Computed properties of Ba2ZnGa (Imm2)

This crystal was built from Ba2ZnAl (Imm2) by replacing Al by Ga.

How was it computed?
We optimised the atoms and lattice with plane-wave r2SCAN, keeping the symmetry. For comparison we relaxed it with the hybrid HSE06, PBEsol and the machine-learned potential PET-OMat-S.

Computing times, on virtual CPUs of a shared AMD EPYC server
Method | k-points | One run
r2SCAN | 10×10×10 | 2.4 min on 1 CPU
PBEsol | 10×10×10 | 2.1 min on 1 CPU
r2SCAN+SOC | 10×10×10 | 2.1 min on 2 CPUs
HSE12s+SOC | 8×8×8 | 6.3 min on 16 CPUs
HSE06 | 8×8×8 | 2.7 min on 6 CPUs
PET-OMat-S | n/a | under 1 s on 1 CPU
One run is the wall time to compute the 4-atom cell from scratch, at fixed geometry with those k-points, plus any analysis of its bands, orbitals and charges, which differs between methods.

The Fermi velocity is from interpolated bands, which at times puts it 10 to 20% too low. HSE06 tends to make a metal's bands too wide and its moments too large, so a GGA is often nearer to measurement. The density of states is a broadened average over interpolated bands, and can be 20% or more from the value at the Fermi level itself.

Where are the atoms?
{"space_group": "Imm2 (No. 44)", "abc_angstrom": [4.018, 5.692, 11.046], "angles": [90, 90, 90], "sites": [["Ga", "2b", 0, 0.5, 0.2232], ["Zn", "2a", 0, 0, 0.5824], ["Ba", "2a", 0, 0, 0.9935], ["Ba", "2b", 0.5, 0, 0.311]]}

What does the calculation predict?
Formation energy (eV/atom): r2SCAN gives −0.289, HSE06 gives −0.238, PBEsol gives −0.256, PET-OMat-S gives −0.234
Volume per atom (Å³): r2SCAN gives 31.58, HSE06 gives 32.48, PBEsol gives 29.78, PET-OMat-S gives 32.56
Bulk modulus (GPa): PET-OMat-S gives 23
Density of states at E_F (states/eV per atom): r2SCAN gives 0.69, HSE06 gives 0.46, PBEsol gives 0.72
Mean Fermi velocity (10⁵ m/s): r2SCAN gives 3.8, HSE06 gives 4.4, PBEsol gives 3.6

It has no band gap in r2SCAN, and the states at the Fermi level are mainly Ba d and Ga p. It has none in HSE12s+SOC or HSE06 either. With 13×13×13 k-points in place of 10×10×10, r2SCAN gives a density of states at E_F of 0.76 states/eV per atom.

What is known of its stability?
At 0 K, PET-OMat-S finds no imaginary vibration in a supercell of 64 atoms.